Relaxed structures: Zr2FeCo3

The amount of Na in Zr2FeCo3 was varied, by putting it in place of one Zr atom in cells of 24 and 12 atoms. In each cell the atoms and the lattice relaxed.

Zr2FeCo3 (R-3m), spin-polarized, relaxed in PBE (Quantum ESPRESSO):
{"group": "R-3m", "cell": {"a": 4.971, "c": 11.748}, "sites": [["Co", "9e", 0, 0.5, 0], ["Fe", "3b", 0, 0, 0.5], ["Zr", "6c", 0, 0, 0.1265]]}

Na substituting for Zr in Zr2FeCo3 (R-3m), 12.5% Na, spin-polarized, relaxed in PBE (Quantum ESPRESSO):
{"group": "R3m", "cell": {"a": 9.96, "c": 11.731}, "sites": [["Co", "9b", 0.0825, 0.165, 0.6673], ["Co", "9b", 0.1677, 0.0839, 0.3382], ["Co", "18c", 0.08, 0.4117, 0.664], ["Fe", "3a", 0, 0, 0.5022], ["Fe", "9b", 0.0028, 0.5014, 0.4992], ["Na", "3a", 0, 0, 0.1279], ["Zr", "3a", 0, 0, 0.8863], ["Zr", "9b", 0.0112, 0.5056, 0.8694], ["Zr", "9b", 0.1676, 0.3352, 0.459]]}

Na substituting for Zr in Zr2FeCo3 (R-3m), 25% Na, spin-polarized, relaxed in PBE (Quantum ESPRESSO):
12
Lattice="-2.4922 4.3167 0 2.4922 4.3167 0 0 -2.8778 -7.8265" pbc="T T T"
Na 0 5.756 -6.302
Fe 0 0 -5.865
Zr 0 2.878 -5.51
Co -1.254 5.031 -3.874
Co 1.254 5.031 -3.874
Co 0 7.204 -3.874
Zr 0 2.878 -2.48
Fe 0 5.756 -1.951
Zr 0 0 -1.351
Co -1.231 2.167 -0.046
Co 1.231 2.167 -0.046
Co 0 4.299 -0.046
